Crystal record: Li6PbO5 (I4mm)

Li6PbO5 was built from Na6PbO5 (I4mm) by replacing Na by Li.

We optimised the atoms and lattice with plane-wave PBE in VASP, keeping the symmetry. For comparison we relaxed it with the machine-learned potential MACE-MPA-0.

Computing times, on virtual CPUs of a shared server
Method | k-points | Work | Runs | Total CPU time
PBE (VASP) | 7×7×7 | 6 cells of 12 atoms, relaxed | 39 | 4 h
MACE-MPA-0 | n/a | 6 cells of 12 atoms, relaxed, some with phonons and elastic constants | 135 | 1 min
This crystal was computed as one of a series. A total includes any relaxation, mostly from another method's geometry, and further runs for band edges, spin states, other properties or references, whose cells and meshes can differ.

A machine-learned potential finds that this structure, once disturbed, distorts and gains at least 32 meV per atom. Spin-orbit coupling is left out of the properties listed below, though the crystal holds Pb.

The crystal is tetragonal (I4mm). Its primitive cell in extended XYZ format, in Å:
12
Lattice="-3.5151 3.5151 2.4958 3.5151 -3.5151 2.4958 3.5151 3.5151 -2.4958" pbc="T T T"
O 3.515 -1.456 2.064
O 0 0 2.348
O 1.456 3.515 2.064
O 3.515 1.456 2.064
O -1.456 3.515 2.064
Li 1.338 1.338 3.073
Li 1.338 -1.338 3.073
Li -1.338 1.338 3.073
Li 3.515 0 0.84
Li 2.177 2.177 0.578
Li 0 3.515 0.84
Pb 0 0 0.23

Pb has 5 O at 2.12 to 2.16 Å.

Property | PBE | MACE-MPA-0
Band gap (eV) | 1.61 | n/a
Formation energy (eV/atom) | −1.652 | −1.746
Volume per atom (Å³) | 10.28 | 10.42
Bulk modulus (GPa) | n/a | 84
Harmonic-mean electron mass (m_e) | 0.534 | n/a
Harmonic-mean hole mass (m_e) | 1.63 | n/a

In PBE the gap is direct; the valence edge is mainly O p; the conduction edge is mainly O p and Pb s.

At 0 K, MACE-MPA-0 finds it unstable, with imaginary vibration at the zone centre (down to 168i cm⁻¹).